LaMnCuIr2As12 (P-1)

LaMnCuIr2As12 was derived from LaMn2Ir2As12 (C2/m; itself made from LaOs4As12 by substitution) by replacing 50% of the Mn by Fe in an ordered pattern, then replacing Fe by Cu.

Method
Structure relaxed by PBE in a DFT program. Relaxed separately: the machine-learned potential SevenNet-0.

Computing times, on virtual CPUs of a shared Intel Xeon (Granite Rapids) server
Method | k-points | One run
PBE | 6×6×6 | 2.1 min on 12 CPUs
SevenNet-0 | n/a | under 1 s on 1 CPU
One run is the wall time to compute the 17-atom cell from scratch, at fixed geometry with those k-points, plus any analysis of its bands, orbitals and charges, which differs between methods.

The density of states is a broadened average over interpolated bands, and can be 20% or more from the value at the Fermi level itself. The properties listed below are for a state with no moment on Mn. The formation energy's elemental references include antiferromagnetic fcc Mn.

Structure
The crystal is triclinic (P-1). Its primitive cell in POSCAR format:
LaMnCuIr2As12
1.0
6.1013 -4.3292 -0.0174
6.0858 4.3073 0.0133
-6.0955 0.0326 6.0607
Cu Mn As La Ir
1 1 12 1 2
Direct
0.5 0 0.5
0 0.5 0.5
0.3494 0.6496 0.1463
0.6506 0.3504 0.8537
0.6649 0.3514 0.1587
0.3351 0.6486 0.8413
0.1929 0.494 0.3525
0.8071 0.506 0.6475
0.5023 0.7967 0.6493
0.4977 0.2033 0.3507
0.8591 0.8342 0.5017
0.1409 0.1658 0.4983
0.8547 0.8544 0.205
0.1453 0.1456 0.795
0 0 0
0 0.5 0
0.5 0 0

Stability
At 0 K, SevenNet-0 finds no imaginary vibration at the zone centre.

Properties
Property | PBE | SevenNet-0
Formation energy (eV/atom) | −0.349 | −0.428
Volume per atom (Å³) | 18.76 | 18.60
Bulk modulus (GPa) | n/a | 109
Density of states within 0.4 eV of E_F (states/eV per atom) | 0.46 | n/a

It has no band gap in PBE.